Relaxed structures: Ga2Al2N3As

In Ga2Al2N3As, one Al atom in 8 (next to 4 N) was replaced by Mg or Hg. All runs used one cell of 32 atoms, in which the atoms and the lattice relaxed.

Mg substituting for Al (next to 4 N) in Ga2Al2N3As (P3m1), 1 in 8, relaxed in PBE (VASP):
{"group": "P3m1", "cell": {"a": 6.702, "c": 11.398}, "sites": [["Al", "1a", 0, 0, 0.9498], ["Al", "3d", 0.0077, 0.5038, 0.5141], ["Al", "3d", 0.5009, 0.0019, 0.9528], ["As", "1c", "2/3", "1/3", 0.0733], ["As", "3d", 0.1664, 0.3328, 0.0696], ["Ga", "1c", "2/3", "1/3", 0.2972], ["Ga", "1c", "2/3", "1/3", 0.7305], ["Ga", "3d", 0.1654, 0.3309, 0.2937], ["Ga", "3d", 0.1684, 0.3368, 0.73], ["Mg", "1a", 0, 0, 0.5157], ["N", "1a", 0, 0, 0.3318], ["N", "1a", 0, 0, 0.7849], ["N", "1c", "2/3", "1/3", 0.5577], ["N", "3d", 0.0006, 0.5003, 0.3433], ["N", "3d", 0.1767, 0.3534, 0.5607], ["N", "3d", 0.501, 0.0021, 0.7888]]}

Hg substituting for Al (next to 4 N) in Ga2Al2N3As (P3m1), 1 in 8, relaxed in PBE (VASP):
{"group": "P3m1", "cell": {"a": 6.738, "c": 11.511}, "sites": [["Al", "1a", 0, 0, 0.9521], ["Al", "3d", 0.0071, 0.5035, 0.5145], ["Al", "3d", 0.5027, 0.0053, 0.9527], ["As", "1c", "2/3", "1/3", 0.075], ["As", "3d", 0.1681, 0.3362, 0.0674], ["Ga", "1c", "2/3", "1/3", 0.2989], ["Ga", "1c", "2/3", "1/3", 0.7305], ["Ga", "3d", 0.1674, 0.3347, 0.289], ["Ga", "3d", 0.1686, 0.3373, 0.7334], ["Hg", "1a", 0, 0, 0.5112], ["N", "1a", 0, 0, 0.3103], ["N", "1a", 0, 0, 0.7886], ["N", "1c", "2/3", "1/3", 0.5581], ["N", "3d", 0.0016, 0.5008, 0.3439], ["N", "3d", 0.1872, 0.3744, 0.567], ["N", "3d", 0.5023, 0.0047, 0.7905]]}
